Relaxed structures from a DFT study of Pt on Si's site in Si (Fd-3m)

They can include metastable forms and reference structures, such as a clean host or a free molecule. Learned potentials proposed many of the starting structures, and made any amorphous part.

A periodic cell (PtSi53), relaxed in r2SCAN:
54
Lattice="8.1665 -8.1665 0 8.1665 0 8.1665 0 -8.1665 8.1665" pbc="T T T"
Si 7.535 -6.209 1.94
Si 1.967 -0.619 1.939
Si 4.766 -3.4 2.03
Si 8.843 -10.188 3.344
Si 6.136 -7.49 3.348
Si 3.406 -4.759 3.394
Si 7.486 -8.847 4.724
Si 4.784 -6.124 4.732
Si 10.204 -6.128 4.728
Si 2.04 -3.387 4.736
Si 4.755 -0.678 4.746
Si 7.489 -3.406 4.751
Si 6.138 -10.197 6.112
Si 11.56 -10.201 6.108
Si 8.845 -7.489 6.098
Si 6.132 -4.772 6.109
Si 8.903 -12.925 6.161
Si 3.421 -7.428 6.156
Si 4.762 -3.404 7.439
Si 7.511 -11.551 7.47
Si 4.788 -8.823 7.468
Si 10.201 -8.842 7.469
Si 7.493 -6.131 7.468
Si 12.905 -6.142 7.474
Si 10.191 -3.423 7.477
Si 2.171 -6.014 7.597
Si 7.379 -0.769 7.668
Pt 8.863 -15.632 8.638
Si 6.137 -12.942 8.788
Si 3.395 -10.191 8.788
Si 11.659 -12.842 8.883
Si 14.195 -10.303 8.888
Si 8.855 -10.194 8.858
Si 6.141 -7.477 8.858
Si 11.552 -7.495 8.859
Si 8.837 -4.778 8.859
Si 10.224 -11.543 10.217
Si 12.895 -8.869 10.22
Si 7.5 -8.833 10.221
Si 4.793 -6.108 10.217
Si 10.197 -6.134 10.22
Si 7.465 -3.434 10.221
Si 11.549 -15.649 11.512
Si 8.848 -12.956 11.509
Si 14.313 -12.957 11.629
Si 6.126 -10.207 11.564
Si 11.54 -10.189 11.63
Si 8.848 -7.484 11.616
Si 12.929 -11.571 12.941
Si 10.196 -8.821 13.008
Si 7.507 -6.14 13.008
Si 14.295 -15.693 14.344
Si 11.553 -12.944 14.278
Si 8.81 -10.193 14.35

A periodic cell (PtSi53, atomic moments summing to 0.9 μB), relaxed in r2SCAN:
54
Lattice="8.1665 -8.1665 0 8.1665 0 8.1665 0 -8.1665 8.1665" pbc="T T T"
Si 4.764 -3.403 2.038
Si 7.54 -6.184 2.077
Si 1.991 -0.618 2.079
Si 8.835 -10.203 3.41
Si 6.124 -7.497 3.413
Si 3.4 -4.766 3.399
Si 7.484 -8.848 4.778
Si 4.76 -6.117 4.761
Si 10.215 -6.119 4.782
Si 2.05 -3.406 4.761
Si 7.476 -3.4 4.759
Si 4.767 -0.69 4.759
Si 8.852 -12.938 6.118
Si 6.12 -10.213 6.133
Si 11.574 -10.213 6.128
Si 3.397 -7.481 6.116
Si 8.848 -7.485 6.135
Si 6.119 -4.76 6.128
Si 7.497 -11.574 7.478
Si 4.761 -8.835 7.477
Si 10.213 -8.85 7.484
Si 2.044 -6.13 7.491
Si 7.484 -6.119 7.484
Si 12.935 -6.134 7.477
Si 4.763 -3.403 7.491
Si 10.199 -3.394 7.479
Si 7.478 -0.679 7.483
Pt 8.844 -15.657 8.809
Si 6.161 -12.966 8.833
Si 11.564 -12.938 8.821
Si 3.369 -10.169 8.833
Si 8.852 -10.213 8.848
Si 14.296 -10.201 8.82
Si 6.123 -7.482 8.848
Si 11.573 -7.487 8.849
Si 8.845 -4.758 8.849
Si 10.216 -11.58 10.194
Si 7.489 -8.845 10.197
Si 12.944 -8.849 10.194
Si 4.756 -6.117 10.195
Si 10.206 -6.125 10.199
Si 7.483 -3.386 10.193
Si 11.573 -15.634 11.58
Si 8.866 -12.932 11.577
Si 14.292 -12.923 11.558
Si 6.128 -10.206 11.561
Si 11.574 -10.209 11.558
Si 8.847 -7.486 11.565
Si 12.932 -11.567 12.923
Si 10.213 -8.847 12.917
Si 7.486 -6.12 12.917
Si 14.294 -15.653 14.276
Si 11.577 -12.92 14.302
Si 8.846 -10.202 14.279

A periodic cell (PtSi53, charge +2), relaxed in r2SCAN:
54
Lattice="8.1665 -8.1665 0 8.1665 0 8.1665 0 -8.1665 8.1665" pbc="T T T"
Si 7.446 -6.082 2.072
Si 4.77 -3.396 2.098
Si 2.101 -0.703 2.07
Si 8.824 -10.209 3.416
Si 6.11 -7.506 3.421
Si 3.392 -4.773 3.417
Si 7.5 -8.827 4.777
Si 4.755 -6.1 4.796
Si 10.211 -6.125 4.78
Si 2.067 -3.404 4.793
Si 7.474 -3.387 4.788
Si 4.784 -0.691 4.79
Si 8.814 -12.941 6.144
Si 6.137 -10.201 6.115
Si 11.574 -10.194 6.147
Si 3.399 -7.526 6.141
Si 8.855 -7.477 6.14
Si 6.135 -4.761 6.147
Si 7.5 -11.537 7.488
Si 4.803 -8.837 7.488
Si 10.212 -8.834 7.494
Si 2.037 -6.144 7.515
Si 7.5 -6.117 7.495
Si 12.91 -6.117 7.489
Si 4.771 -3.394 7.483
Si 10.213 -3.417 7.49
Si 7.503 -0.652 7.502
Si 6.111 -12.899 8.804
Si 3.437 -10.22 8.805
Pt 8.849 -15.651 8.927
Si 11.573 -12.931 8.857
Si 8.86 -10.195 8.856
Si 14.302 -10.191 8.856
Si 6.145 -7.476 8.856
Si 11.567 -7.477 8.857
Si 8.851 -4.757 8.858
Si 10.223 -11.554 10.199
Si 7.504 -8.835 10.208
Si 12.929 -8.837 10.199
Si 4.787 -6.111 10.199
Si 10.207 -6.119 10.208
Si 7.492 -3.393 10.2
Si 11.601 -15.606 11.584
Si 8.893 -12.91 11.579
Si 14.295 -12.908 11.568
Si 6.149 -10.184 11.58
Si 11.588 -10.207 11.566
Si 8.855 -7.478 11.57
Si 12.939 -11.56 12.93
Si 10.22 -8.84 12.908
Si 7.494 -6.112 12.908
Si 14.308 -15.593 14.3
Si 11.576 -12.918 14.284
Si 8.901 -10.186 14.302

A periodic cell (PtSi53, charge -2), relaxed in r2SCAN:
54
Lattice="8.1665 -8.1665 0 8.1665 0 8.1665 0 -8.1665 8.1665" pbc="T T T"
Si 4.77 -3.395 2.001
Si 7.646 -6.292 2.087
Si 1.901 -0.487 2.092
Si 8.869 -10.158 3.418
Si 6.155 -7.473 3.427
Si 3.42 -4.744 3.406
Si 7.484 -8.849 4.799
Si 4.775 -6.116 4.754
Si 10.236 -6.095 4.807
Si 2.046 -3.389 4.752
Si 7.492 -3.403 4.75
Si 4.767 -0.68 4.752
Si 8.913 -12.932 6.123
Si 11.588 -10.217 6.135
Si 3.41 -7.426 6.117
Si 6.117 -4.743 6.135
Si 6.125 -10.213 6.172
Si 8.858 -7.474 6.152
Si 7.517 -11.598 7.49
Si 4.745 -8.817 7.488
Si 10.226 -8.849 7.497
Si 2.073 -6.114 7.5
Si 7.487 -6.102 7.498
Si 12.971 -6.138 7.489
Si 4.769 -3.397 7.523
Si 10.195 -3.351 7.493
Si 7.462 -0.681 7.501
Pt 8.853 -15.65 8.714
Si 11.572 -12.935 8.814
Si 14.3 -10.191 8.815
Si 6.223 -13.017 8.879
Si 8.864 -10.22 8.867
Si 3.322 -10.1 8.881
Si 6.12 -7.469 8.867
Si 11.59 -7.483 8.867
Si 8.85 -4.734 8.868
Si 10.224 -11.6 10.217
Si 7.494 -8.842 10.209
Si 12.968 -8.846 10.218
Si 4.746 -6.105 10.22
Si 10.217 -6.112 10.213
Si 7.492 -3.35 10.216
Si 11.56 -15.641 11.601
Si 8.849 -12.96 11.588
Si 14.313 -12.921 11.574
Si 6.123 -10.213 11.567
Si 11.568 -10.196 11.574
Si 8.854 -7.479 11.584
Si 12.941 -11.558 12.936
Si 10.214 -8.839 12.954
Si 7.496 -6.117 12.953
Si 14.297 -15.698 14.278
Si 11.593 -12.9 14.345
Si 8.796 -10.194 14.285

A periodic cell (PtSi53, charge -1, atomic moments summing to 0.5 μB), relaxed in r2SCAN:
54
Lattice="8.1665 -8.1665 0 8.1665 0 8.1665 0 -8.1665 8.1665" pbc="T T T"
Si 7.587 -6.252 1.994
Si 4.761 -3.398 2.012
Si 1.92 -0.557 1.995
Si 8.849 -10.172 3.373
Si 6.144 -7.478 3.378
Si 3.405 -4.751 3.397
Si 4.775 -6.12 4.737
Si 2.035 -3.384 4.738
Si 7.485 -3.406 4.742
Si 4.75 -0.675 4.74
Si 7.477 -8.847 4.755
Si 10.211 -6.114 4.759
Si 8.903 -12.921 6.138
Si 6.125 -10.203 6.136
Si 11.568 -10.206 6.115
Si 8.843 -7.482 6.119
Si 3.41 -7.422 6.134
Si 6.119 -4.757 6.115
Si 7.506 -11.57 7.476
Si 4.759 -8.82 7.473
Si 10.206 -8.844 7.478
Si 7.482 -6.117 7.478
Si 12.929 -6.141 7.476
Si 2.132 -6.042 7.543
Si 4.762 -3.397 7.473
Si 10.184 -3.391 7.479
Si 7.407 -0.734 7.577
Pt 8.858 -15.632 8.645
Si 6.172 -12.978 8.826
Si 3.351 -10.149 8.826
Si 11.619 -12.876 8.854
Si 8.851 -10.204 8.858
Si 14.239 -10.25 8.855
Si 6.124 -7.474 8.857
Si 11.564 -7.489 8.858
Si 8.836 -4.758 8.859
Si 10.216 -11.565 10.216
Si 12.922 -8.855 10.218
Si 7.491 -8.836 10.213
Si 4.766 -6.108 10.216
Si 10.2 -6.124 10.214
Si 7.471 -3.397 10.218
Si 11.539 -15.649 11.543
Si 8.84 -12.961 11.539
Si 14.305 -12.942 11.603
Si 6.116 -10.209 11.56
Si 11.547 -10.19 11.603
Si 8.845 -7.48 11.599
Si 12.927 -11.565 12.937
Si 10.198 -8.827 12.983
Si 7.497 -6.129 12.983
Si 14.286 -15.698 14.306
Si 11.564 -12.924 14.305
Si 8.793 -10.197 14.312

A periodic cell (PtSi127), relaxed in r2SCAN:
128
Lattice="10.8887 -10.8887 0 10.8887 0 10.8887 0 -10.8887 10.8887" pbc="T T T"
Si 10.26 -8.936 1.963
Si 7.501 -6.14 2.038
Si 4.751 -3.387 2.038
Si 1.967 -0.615 1.962
Si 11.555 -12.907 3.358
Si 8.86 -10.224 3.364
Si 6.127 -7.487 3.398
Si 3.402 -4.76 3.397
Si 7.496 -8.855 4.739
Si 10.217 -6.14 4.733
Si 2.034 -3.39 4.737
Si 4.751 -0.672 4.735
Si 10.202 -11.574 4.751
Si 12.933 -8.846 4.751
Si 4.763 -6.125 4.76
Si 7.49 -3.399 4.76
Si 11.575 -15.647 6.122
Si 8.849 -12.93 6.127
Si 14.286 -12.925 6.099
Si 6.133 -10.203 6.121
Si 11.567 -10.21 6.108
Si 3.406 -7.483 6.131
Si 8.852 -7.491 6.099
Si 6.126 -4.762 6.113
Si 10.211 -14.292 7.484
Si 7.488 -11.567 7.482
Si 12.929 -11.57 7.47
Si 4.776 -8.838 7.487
Si 10.209 -8.847 7.469
Si 15.649 -8.849 7.484
Si 2.051 -6.12 7.492
Si 7.493 -6.13 7.465
Si 12.928 -6.127 7.485
Si 4.758 -3.396 7.465
Si 10.201 -3.399 7.502
Si 7.484 -0.688 7.497
Si 14.299 -15.64 8.846
Si 11.571 -12.925 8.841
Si 17.002 -12.938 8.846
Si 8.854 -10.207 8.841
Si 14.284 -10.212 8.842
Si 6.14 -7.479 8.846
Si 11.566 -7.492 8.842
Si 8.839 -4.774 8.847
Si 11.609 -18.379 8.891
Si 8.853 -15.651 8.852
Si 6.131 -12.926 8.85
Si 3.411 -10.169 8.882
Si 10.226 -17.006 10.207
Si 7.497 -14.282 10.211
Si 12.931 -14.284 10.205
Si 4.777 -11.552 10.204
Si 10.211 -11.567 10.207
Si 15.645 -11.571 10.205
Si 18.359 -8.861 10.206
Si 7.496 -8.846 10.205
Si 12.927 -8.85 10.206
Si 4.814 -6.076 10.195
Si 10.208 -6.13 10.205
Si 15.643 -6.133 10.213
Si 7.439 -3.448 10.198
Si 12.916 -3.413 10.208
Si 2.171 -8.737 10.313
Si 10.095 -0.776 10.362
Pt 11.582 -21.083 11.375
Si 8.872 -18.405 11.534
Si 3.378 -12.902 11.533
Si 14.397 -18.273 11.584
Si 6.126 -15.652 11.552
Si 17.014 -15.652 11.579
Si 11.578 -15.644 11.576
Si 19.629 -13.033 11.597
Si 8.855 -12.924 11.58
Si 14.288 -12.928 11.575
Si 6.137 -10.2 11.576
Si 11.569 -10.209 11.575
Si 17.001 -10.218 11.578
Si 8.852 -7.488 11.575
Si 14.283 -7.493 11.579
Si 11.56 -4.773 11.578
Si 12.949 -16.997 12.932
Si 10.216 -14.287 12.937
Si 15.647 -14.292 12.935
Si 7.493 -11.562 12.937
Si 12.928 -11.568 12.939
Si 18.345 -11.591 12.941
Si 15.647 -8.853 12.937
Si 4.787 -8.827 12.933
Si 10.21 -8.849 12.94
Si 7.488 -6.128 12.935
Si 12.924 -6.129 12.937
Si 10.188 -3.426 12.939
Si 14.266 -21.082 14.241
Si 11.583 -18.411 14.236
Si 17.029 -18.373 14.315
Si 8.849 -15.655 14.285
Si 19.732 -15.672 14.316
Si 14.291 -15.641 14.314
Si 6.124 -12.928 14.286
Si 11.57 -12.926 14.308
Si 16.991 -12.936 14.317
Si 8.853 -10.207 14.308
Si 14.287 -10.21 14.307
Si 11.568 -7.49 14.307
Si 15.654 -17.012 15.665
Si 12.931 -14.279 15.676
Si 18.371 -14.295 15.664
Si 10.214 -11.564 15.671
Si 15.639 -11.569 15.678
Si 12.927 -8.851 15.669
Si 7.499 -8.847 15.676
Si 10.208 -6.138 15.678
Si 17.008 -21.1 17.013
Si 14.287 -18.379 17.014
Si 11.566 -15.657 17.014
Si 17.013 -15.653 17.03
Si 8.847 -12.931 17.023
Si 11.57 -10.207 17.047
Si 19.753 -18.393 17.058
Si 14.273 -12.914 17.058
Si 18.377 -17.018 18.388
Si 15.649 -14.289 18.388
Si 12.916 -11.548 18.438
Si 10.228 -8.863 18.438
Si 17.006 -18.379 19.74
Si 14.286 -15.657 19.74
Si 19.744 -21.128 19.789
Si 11.539 -12.911 19.797

A periodic cell (PtSi127, charge -2), relaxed in r2SCAN:
128
Lattice="10.8887 -10.8887 0 10.8887 0 10.8887 0 -10.8887 10.8887" pbc="T T T"
Si 7.531 -6.17 2.018
Si 4.722 -3.357 2.019
Si 10.349 -9.012 2.083
Si 1.906 -0.513 2.085
Si 11.578 -12.901 3.408
Si 8.859 -10.208 3.418
Si 6.137 -7.489 3.395
Si 3.4 -4.749 3.394
Si 4.767 -6.119 4.742
Si 7.484 -3.41 4.74
Si 10.195 -11.582 4.782
Si 7.487 -8.855 4.757
Si 12.95 -8.83 4.784
Si 10.219 -6.13 4.753
Si 2.034 -3.396 4.753
Si 4.767 -0.672 4.757
Si 11.581 -15.643 6.116
Si 8.843 -12.937 6.149
Si 14.293 -12.929 6.115
Si 6.135 -10.198 6.115
Si 11.572 -10.207 6.121
Si 3.408 -7.482 6.108
Si 8.848 -7.486 6.115
Si 6.125 -4.765 6.116
Si 10.211 -14.305 7.492
Si 7.476 -11.566 7.491
Si 12.932 -11.568 7.481
Si 4.778 -8.847 7.459
Si 10.212 -8.845 7.481
Si 15.667 -8.846 7.491
Si 2.041 -6.118 7.465
Si 7.49 -6.127 7.482
Si 12.932 -6.109 7.492
Si 4.761 -3.401 7.482
Si 10.21 -3.409 7.464
Si 7.473 -0.682 7.457
Si 11.625 -18.387 8.83
Si 14.295 -15.66 8.842
Si 11.575 -12.935 8.848
Si 17.018 -12.933 8.841
Si 3.408 -10.159 8.818
Si 8.846 -10.203 8.848
Si 14.297 -10.21 8.848
Si 6.122 -7.484 8.842
Si 11.568 -7.479 8.849
Si 8.845 -4.758 8.842
Si 8.862 -15.675 8.863
Si 6.11 -12.92 8.861
Si 10.236 -17.059 10.199
Si 7.486 -14.296 10.201
Si 12.931 -14.302 10.21
Si 10.21 -11.57 10.205
Si 15.662 -11.568 10.21
Si 4.73 -11.543 10.195
Si 18.412 -8.872 10.194
Si 2.079 -8.836 10.2
Si 7.48 -8.846 10.21
Si 12.934 -8.844 10.206
Si 4.777 -6.115 10.211
Si 10.211 -6.114 10.211
Si 15.656 -6.117 10.201
Si 7.477 -3.412 10.209
Si 12.906 -3.355 10.199
Si 10.171 -0.688 10.197
Pt 11.571 -21.097 11.439
Si 14.307 -18.368 11.522
Si 17.016 -15.652 11.537
Si 19.725 -12.935 11.52
Si 8.948 -18.483 11.579
Si 6.127 -15.652 11.572
Si 11.577 -15.68 11.569
Si 8.847 -12.934 11.569
Si 14.299 -12.938 11.568
Si 3.304 -12.821 11.58
Si 6.105 -10.202 11.569
Si 11.571 -10.207 11.569
Si 17.036 -10.213 11.569
Si 8.843 -7.477 11.569
Si 14.296 -7.48 11.569
Si 11.565 -4.736 11.569
Si 12.941 -17.05 12.922
Si 10.215 -14.305 12.916
Si 15.665 -14.304 12.924
Si 7.478 -11.565 12.917
Si 12.935 -11.573 12.926
Si 18.404 -11.577 12.922
Si 4.741 -8.836 12.924
Si 10.207 -8.842 12.926
Si 15.664 -8.85 12.918
Si 7.479 -6.109 12.924
Si 12.927 -6.11 12.917
Si 10.204 -3.362 12.92
Si 14.286 -21.094 14.308
Si 11.567 -18.402 14.296
Si 17.011 -18.376 14.281
Si 8.853 -15.667 14.281
Si 14.287 -15.663 14.28
Si 19.746 -15.637 14.279
Si 6.116 -12.927 14.283
Si 11.569 -12.939 14.285
Si 17.023 -12.925 14.281
Si 8.842 -10.209 14.285
Si 14.3 -10.207 14.286
Si 11.572 -7.477 14.285
Si 12.935 -14.297 15.649
Si 10.214 -11.566 15.642
Si 15.66 -11.57 15.65
Si 12.927 -8.85 15.643
Si 7.485 -8.843 15.65
Si 10.209 -6.115 15.648
Si 15.655 -17.013 15.651
Si 18.379 -14.288 15.651
Si 17.007 -21.103 17.003
Si 14.301 -18.364 17.039
Si 19.749 -18.381 17.017
Si 11.563 -15.66 17.005
Si 17.016 -15.651 17.016
Si 8.843 -12.936 16.994
Si 14.284 -12.92 17.017
Si 11.57 -10.209 17.016
Si 18.381 -17.017 18.374
Si 15.651 -14.285 18.375
Si 12.926 -11.562 18.389
Si 10.216 -8.853 18.389
Si 19.731 -21.146 19.702
Si 11.516 -12.917 19.717
Si 17.033 -18.382 19.75
Si 14.281 -15.627 19.752

A periodic cell (PtSi127, charge -1, atomic moments summing to 0.5 μB), relaxed in r2SCAN:
128
Lattice="10.8887 -10.8887 0 10.8887 0 10.8887 0 -10.8887 10.8887" pbc="T T T"
Si 10.307 -8.977 2.015
Si 7.515 -6.154 2.026
Si 4.735 -3.371 2.026
Si 1.929 -0.564 2.017
Si 11.565 -12.904 3.384
Si 8.861 -10.215 3.39
Si 6.132 -7.487 3.395
Si 3.401 -4.754 3.394
Si 7.493 -8.855 4.746
Si 10.219 -6.136 4.741
Si 2.033 -3.392 4.743
Si 4.757 -0.67 4.744
Si 10.197 -11.579 4.767
Si 12.941 -8.838 4.768
Si 4.765 -6.122 4.75
Si 7.487 -3.403 4.75
Si 11.579 -15.643 6.117
Si 8.845 -12.933 6.139
Si 14.288 -12.926 6.105
Si 6.134 -10.199 6.117
Si 11.568 -10.209 6.114
Si 3.406 -7.482 6.118
Si 8.851 -7.489 6.106
Si 6.125 -4.763 6.114
Si 10.211 -14.298 7.487
Si 7.48 -11.565 7.486
Si 12.929 -11.568 7.475
Si 4.778 -8.84 7.472
Si 10.21 -8.847 7.475
Si 15.658 -8.848 7.487
Si 2.047 -6.116 7.476
Si 7.492 -6.129 7.471
Si 12.929 -6.117 7.488
Si 4.759 -3.397 7.471
Si 10.204 -3.404 7.482
Si 7.478 -0.685 7.477
Si 14.297 -15.646 8.843
Si 11.572 -12.929 8.844
Si 17.008 -12.935 8.844
Si 3.412 -10.161 8.849
Si 8.849 -10.205 8.844
Si 14.29 -10.21 8.844
Si 6.132 -7.48 8.843
Si 11.567 -7.486 8.844
Si 8.842 -4.768 8.844
Si 11.617 -18.377 8.857
Si 8.856 -15.661 8.857
Si 6.12 -12.923 8.856
Si 10.23 -17.03 10.202
Si 7.492 -14.288 10.206
Si 12.93 -14.291 10.208
Si 10.209 -11.568 10.207
Si 15.652 -11.568 10.207
Si 4.753 -11.547 10.199
Si 18.384 -8.866 10.2
Si 2.134 -8.772 10.248
Si 7.488 -8.846 10.208
Si 12.93 -8.846 10.206
Si 4.795 -6.094 10.201
Si 10.21 -6.123 10.207
Si 15.649 -6.125 10.206
Si 7.457 -3.43 10.202
Si 12.911 -3.385 10.203
Si 10.127 -0.739 10.28
Pt 11.581 -21.085 11.391
Si 8.911 -18.444 11.555
Si 14.355 -18.315 11.556
Si 6.125 -15.651 11.561
Si 11.577 -15.66 11.572
Si 17.014 -15.651 11.558
Si 19.673 -12.988 11.562
Si 3.338 -12.86 11.556
Si 8.85 -12.928 11.575
Si 14.293 -12.931 11.572
Si 6.12 -10.2 11.573
Si 11.57 -10.207 11.572
Si 17.019 -10.215 11.573
Si 8.847 -7.483 11.572
Si 14.289 -7.486 11.574
Si 11.561 -4.755 11.573
Si 12.944 -17.021 12.928
Si 10.215 -14.295 12.927
Si 15.656 -14.296 12.929
Si 7.484 -11.563 12.928
Si 12.931 -11.569 12.933
Si 18.373 -11.583 12.933
Si 15.655 -8.851 12.927
Si 4.763 -8.831 12.93
Si 10.208 -8.845 12.933
Si 7.483 -6.119 12.929
Si 12.925 -6.12 12.927
Si 10.195 -3.396 12.931
Si 14.271 -21.089 14.272
Si 11.574 -18.408 14.265
Si 17.019 -18.374 14.298
Si 8.85 -15.661 14.283
Si 14.289 -15.651 14.297
Si 19.738 -15.655 14.298
Si 6.119 -12.927 14.284
Si 11.57 -12.932 14.296
Si 17.005 -12.93 14.299
Si 8.847 -10.207 14.297
Si 14.293 -10.208 14.297
Si 11.569 -7.483 14.296
Si 15.654 -17.011 15.659
Si 12.933 -14.287 15.662
Si 18.374 -14.291 15.657
Si 10.214 -11.564 15.655
Si 15.648 -11.569 15.665
Si 12.926 -8.85 15.655
Si 7.491 -8.844 15.663
Si 10.207 -6.127 15.664
Si 17.007 -21.102 17.007
Si 14.294 -18.371 17.026
Si 19.751 -18.388 17.039
Si 11.564 -15.658 17.008
Si 17.014 -15.651 17.024
Si 8.845 -12.932 17.007
Si 14.277 -12.916 17.039
Si 11.57 -10.207 17.033
Si 18.379 -17.017 18.381
Si 15.649 -14.286 18.382
Si 12.92 -11.553 18.416
Si 10.222 -8.857 18.415
Si 19.737 -21.137 19.747
Si 17.019 -18.38 19.744
Si 14.283 -15.642 19.746
Si 11.527 -12.915 19.757

A periodic cell (PtSi127, charge +1, atomic moments summing to 0.5 μB), relaxed in r2SCAN:
128
Lattice="10.8887 -10.8887 0 10.8887 0 10.8887 0 -10.8887 10.8887" pbc="T T T"
Si 10.214 -8.874 2.013
Si 7.489 -6.129 2.048
Si 4.761 -3.398 2.048
Si 2.021 -0.668 2.012
Si 11.548 -12.925 3.38
Si 8.848 -10.23 3.382
Si 6.121 -7.489 3.396
Si 3.4 -4.766 3.395
Si 10.203 -6.13 4.749
Si 4.761 -0.685 4.749
Si 10.207 -11.57 4.762
Si 7.487 -8.844 4.751
Si 12.93 -8.849 4.762
Si 4.763 -6.125 4.761
Si 2.046 -3.4 4.751
Si 7.488 -3.401 4.761
Si 11.564 -15.651 6.121
Si 8.845 -12.932 6.122
Si 14.29 -12.928 6.112
Si 6.127 -10.213 6.12
Si 11.568 -10.21 6.12
Si 3.404 -7.486 6.125
Si 8.848 -7.489 6.112
Si 6.126 -4.763 6.115
Si 10.21 -14.289 7.481
Si 7.49 -11.567 7.48
Si 12.931 -11.571 7.476
Si 4.77 -8.838 7.484
Si 10.207 -8.845 7.476
Si 15.648 -8.848 7.481
Si 2.052 -6.122 7.486
Si 7.487 -6.124 7.474
Si 12.93 -6.129 7.481
Si 4.764 -3.403 7.474
Si 10.198 -3.4 7.491
Si 7.486 -0.689 7.489
Si 8.847 -15.648 8.84
Si 14.296 -15.649 8.845
Si 6.132 -12.931 8.84
Si 11.57 -12.928 8.84
Si 17.01 -12.934 8.846
Si 8.852 -10.208 8.84
Si 14.287 -10.21 8.841
Si 6.13 -7.482 8.845
Si 11.568 -7.489 8.841
Si 8.843 -4.766 8.846
Si 11.568 -18.376 8.861
Si 3.408 -10.209 8.857
Si 10.217 -16.997 10.204
Si 7.494 -14.284 10.204
Si 12.933 -14.286 10.199
Si 4.783 -11.56 10.203
Si 10.211 -11.568 10.201
Si 15.646 -11.572 10.199
Si 18.354 -8.853 10.204
Si 2.107 -8.791 10.243
Si 7.494 -8.844 10.199
Si 12.928 -8.849 10.201
Si 4.789 -6.102 10.198
Si 10.206 -6.129 10.199
Si 15.645 -6.132 10.204
Si 7.465 -3.423 10.2
Si 12.925 -3.421 10.205
Si 10.153 -0.728 10.268
Pt 11.576 -21.089 11.495
Si 8.853 -18.382 11.53
Si 6.125 -15.652 11.545
Si 3.397 -12.922 11.529
Si 14.339 -18.329 11.579
Si 17.014 -15.652 11.571
Si 11.575 -15.641 11.568
Si 19.689 -12.975 11.587
Si 8.853 -12.926 11.568
Si 14.289 -12.929 11.568
Si 6.14 -10.203 11.568
Si 11.569 -10.209 11.566
Si 16.999 -10.214 11.569
Si 8.851 -7.487 11.568
Si 14.286 -7.491 11.568
Si 11.563 -4.776 11.569
Si 12.941 -16.997 12.922
Si 10.212 -14.285 12.927
Si 15.65 -14.291 12.925
Si 7.495 -11.566 12.928
Si 12.929 -11.568 12.928
Si 18.352 -11.579 12.928
Si 4.784 -8.837 12.923
Si 10.211 -8.848 12.928
Si 15.646 -8.849 12.928
Si 7.488 -6.126 12.925
Si 12.928 -6.13 12.928
Si 10.198 -3.423 12.927
Si 14.284 -21.074 14.264
Si 11.593 -18.387 14.261
Si 17.024 -18.37 14.298
Si 19.731 -15.664 14.299
Si 8.851 -15.648 14.283
Si 14.296 -15.644 14.298
Si 6.13 -12.927 14.284
Si 11.57 -12.927 14.293
Si 17 -12.936 14.3
Si 8.853 -10.207 14.293
Si 14.287 -10.209 14.293
Si 11.569 -7.489 14.293
Si 15.654 -17.013 15.651
Si 12.93 -14.284 15.655
Si 18.373 -14.293 15.651
Si 10.21 -11.568 15.654
Si 15.645 -11.567 15.657
Si 7.494 -8.848 15.654
Si 12.931 -8.846 15.653
Si 10.21 -6.132 15.657
Si 17.013 -21.089 17.01
Si 14.292 -18.374 17.009
Si 19.739 -18.379 17.025
Si 11.577 -15.653 17.01
Si 17.014 -15.653 17.014
Si 8.849 -12.928 17.014
Si 14.288 -12.927 17.025
Si 11.57 -10.207 17.015
Si 18.375 -17.014 18.375
Si 15.653 -14.291 18.375
Si 12.925 -11.559 18.386
Si 10.218 -8.853 18.386
Si 17.006 -18.374 19.728
Si 14.293 -15.658 19.728
Si 19.74 -21.088 19.755
Si 11.579 -12.92 19.759
